Relaxed structures: Cu2C2N2TeSe

In Cu2C2N2TeSe, every Cu atom was replaced by Li, Ag or Au. Each began in the structure of Cu2C2N2TeSe, and the atoms and the lattice relaxed within its symmetry.

Li2C2N2TeSe (P3m1), relaxed in PBEsol (VASP):
{"group": "P3m1", "cell": {"a": 4.607, "c": 22.422}, "sites": [["C", "1b", "1/3", "2/3", 0.1454], ["C", "1b", "1/3", "2/3", 0.6285], ["C", "1c", "2/3", "1/3", 0.387], ["C", "1c", "2/3", "1/3", 0.8867], ["Li", "1b", "1/3", "2/3", 0.0073], ["Li", "1b", "1/3", "2/3", 0.4904], ["Li", "1c", "2/3", "1/3", 0.2489], ["Li", "1c", "2/3", "1/3", 0.7486], ["N", "1b", "1/3", "2/3", 0.093], ["N", "1b", "1/3", "2/3", 0.5763], ["N", "1c", "2/3", "1/3", 0.3347], ["N", "1c", "2/3", "1/3", 0.8345], ["Se", "1b", "1/3", "2/3", 0.2259], ["Se", "1c", "2/3", "1/3", 0.4676], ["Te", "1b", "1/3", "2/3", 0.7186], ["Te", "1c", "2/3", "1/3", 0.9768]]}

Ag2C2N2TeSe (P3m1), relaxed in PBEsol (VASP):
{"group": "P3m1", "cell": {"a": 4.536, "c": 23.734}, "sites": [["Ag", "1b", "1/3", "2/3", 0.004], ["Ag", "1b", "1/3", "2/3", 0.4903], ["Ag", "1c", "2/3", "1/3", 0.247], ["Ag", "1c", "2/3", "1/3", 0.7473], ["C", "1b", "1/3", "2/3", 0.1447], ["C", "1b", "1/3", "2/3", 0.631], ["C", "1c", "2/3", "1/3", 0.3879], ["C", "1c", "2/3", "1/3", 0.8878], ["N", "1b", "1/3", "2/3", 0.0953], ["N", "1b", "1/3", "2/3", 0.5817], ["N", "1c", "2/3", "1/3", 0.3385], ["N", "1c", "2/3", "1/3", 0.8385], ["Se", "1b", "1/3", "2/3", 0.2213], ["Se", "1c", "2/3", "1/3", 0.4645], ["Te", "1b", "1/3", "2/3", 0.7168], ["Te", "1c", "2/3", "1/3", 0.9736]]}

Au2C2N2TeSe (P3m1), unstable to distortion according to a learned potential, relaxed in PBEsol (VASP):
{"group": "P3m1", "cell": {"a": 4.449, "c": 23.725}, "sites": [["Au", "1b", "1/3", "2/3", 0.0041], ["Au", "1b", "1/3", "2/3", 0.4919], ["Au", "1c", "2/3", "1/3", 0.2482], ["Au", "1c", "2/3", "1/3", 0.7479], ["C", "1b", "1/3", "2/3", 0.1437], ["C", "1b", "1/3", "2/3", 0.631], ["C", "1c", "2/3", "1/3", 0.3873], ["C", "1c", "2/3", "1/3", 0.8874], ["N", "1b", "1/3", "2/3", 0.0943], ["N", "1b", "1/3", "2/3", 0.5817], ["N", "1c", "2/3", "1/3", 0.338], ["N", "1c", "2/3", "1/3", 0.8381], ["Se", "1b", "1/3", "2/3", 0.2207], ["Se", "1c", "2/3", "1/3", 0.4644], ["Te", "1b", "1/3", "2/3", 0.7175], ["Te", "1c", "2/3", "1/3", 0.9739]]}
